SrMnOF4 (Fdd2)

The starting structure is that of BaVOF4 (Fdd2), with V replaced by Mn, and Ba replaced by Sr.

VASP relaxed the atoms and the lattice in PBE+U, with PBE PAW potentials (O, F, Mn_pv, Sr_sv), a 520 eV cutoff, Gaussian smearing of 0.05 eV, U = 3.9 eV on Mn d and 4×4×4 k-points along the computed cell's own vectors. r2SCAN was run once at that geometry, with no U, from the same starting spins. The spins are collinear and spin–orbit coupling is left out, so no moment has an orbital part. An atom's moment is the part within a sphere round it, so the atoms' moments needn't add up to the cell's. In a test, such moments on V to Ni lay typically 0.2 to 0.4 μB from measured ordered moments. In a test, a search of spin orders like the one below ended with antiparallel spins for three in four known antiferromagnets, and with parallel ones for seven in eight ferromagnets.

Computing times, on virtual CPUs of a shared Intel Xeon server
Method | k-points | Work | Runs | Total CPU time
PBE+U (VASP) | 4×4×4 | 1 cell of 28 atoms, relaxed | 4 | 4.8 h
r2SCAN (VASP) | 4×4×4 | 1 cell of 28 atoms, fixed geometry | 1 | 3.2 h
A total includes any relaxation, mostly from another method's geometry, and further runs for band edges, spin states, other properties or references, whose cells and meshes can differ.

The PBE+U formation energy is against the pure elements, each relaxed by the same method but with no U on Mn. It includes the fitted corrections of Wang et al. (2021) that the Materials Project uses: −0.687 eV for each O, −0.462 eV for each F and −1.668 eV for each Mn. In a test on known compounds, such values lay typically 0.05 eV per atom from measured enthalpies, and over 0.18 in one case of ten. It doesn't show whether the crystal is stable against other compounds.

Property | Method and value
Net spin moment of the 28-atom cell | PBE+U gives 12.00 μB, r2SCAN gives 12.00 μB
Formation energy | PBE+U gives −2.999 eV/atom
Volume | PBE+U gives 13.67 Å³ per atom

In PBE+U the state given has parallel spins, and a gap at the computed k-points. Its spins started with sizes of 5 μB on Mn. The crystal was first relaxed from a start with parallel spins, and two other patterns of signs were then tried at that geometry. The first state is the one given. The nearest other had antiparallel spins that cancel, and lay 3 meV per atom of Mn above it. So small a difference leaves the true order open. The relaxation kept the symmetry of the atoms and their starting spins. Any distortions of under 0.02 Å were then averaged out.

The crystal is orthorhombic, Fdd2 (No. 43), with a = 8.007 Å, b = 26.244 Å, c = 7.287 Å. These and the sites are of the conventional cell, and the computed one has 28 atoms.

Element | Site | Position | Spin moment in PBE+U (μB) | Spin moment in r2SCAN (μB)
O | 16b | 0.1085, 0.0442, 0.4347 | 0.06 | 0.19
F | 16b | 0.0931, 0.2251, 0.4071 | −0.02 | 0.00
F | 16b | 0.0040, 0.1143, 0.0918 | 0.00 | 0.01
F | 16b | 0.1643, 0.2004, 0.0690 | −0.01 | 0.01
F | 16b | 0.1839, 0.1091, 0.7082 | 0.00 | 0.01
Mn | 16b | 0.0312, 0.1722, 0.2523 | 2.87 | 2.66
Sr | 16b | 0.0522, 0.1989, 0.7413 | 0.01 | 0.01